Crystal record: ZrCr6Ga2Al4 (Immm)

The starting structure is that of HfFe6Al6 (Immm), with Fe replaced by Cr, Hf replaced by Zr, and the Al on one of its sites replaced by Ga.

Method
VASP relaxed the atoms and the lattice in PBE, with PBE PAW potentials (Al, Cr_pv, Ga_d, Zr_sv), a 520 eV cutoff, Gaussian smearing of 0.1 eV and 6×6×6 k-points along the computed cell's own vectors. The spins are collinear and spin–orbit coupling is left out, so no moment has an orbital part. An atom's moment is the part within a sphere round it, so the atoms' moments needn't add up to the cell's.

Computing times, on virtual CPUs of a shared server
Method | k-points | Work | Runs | Total CPU time
PBE (VASP) | 6×6×6 | 1 cell of 13 atoms, relaxed | 6 | 5.2 h
A total includes any relaxation, mostly from another method's geometry, and further runs for band edges, spin states, other properties or references, whose cells and meshes can differ.

The PBE formation energy is against the pure elements, each relaxed by the same method, and has no fitted corrections. In a test on known compounds, such values lay typically 0.05 eV per atom from measured enthalpies, and over 0.18 in one case of ten. It doesn't show whether the crystal is stable against other compounds.

Structure
The crystal is orthorhombic, Immm (No. 71), with a = 5.014 Å, b = 8.578 Å, c = 8.721 Å. These and the sites are of the conventional cell, and the computed one has 13 atoms.

Element | Site | Position | Spin moment in PBE (μB)
Al | 4g | 0, 0.3420, 0 | 0.00
Al | 4h | 1/2, 0.1810, 0 | 0.00
Cr | 8k | 1/4, 1/4, 1/4 | 0.03
Cr | 4j | 1/2, 0, 0.2432 | −0.06
Ga | 4i | 0, 0, 0.3227 | 0.00
Zr | 2a | 0, 0, 0 | 0.00

Results
Property | Method and value
Net spin moment of the 13-atom cell | PBE gives 0.00 μB
Formation energy | PBE gives −0.139 eV/atom
Volume | PBE gives 14.42 Å³ per atom

In PBE the state given has no atom with a moment of 0.1 μB or more, and no gap or one of under 0.1 eV. Its spins started with sizes of 3 μB on Cr. The crystal was first relaxed from a start with parallel spins, and two other patterns of signs were then tried at that geometry. Both ended with much the same moments as the first. An order that wasn't tried may lie lower. The relaxation kept the symmetry of the atoms and their starting spins. Any distortions of under 0.02 Å were then averaged out.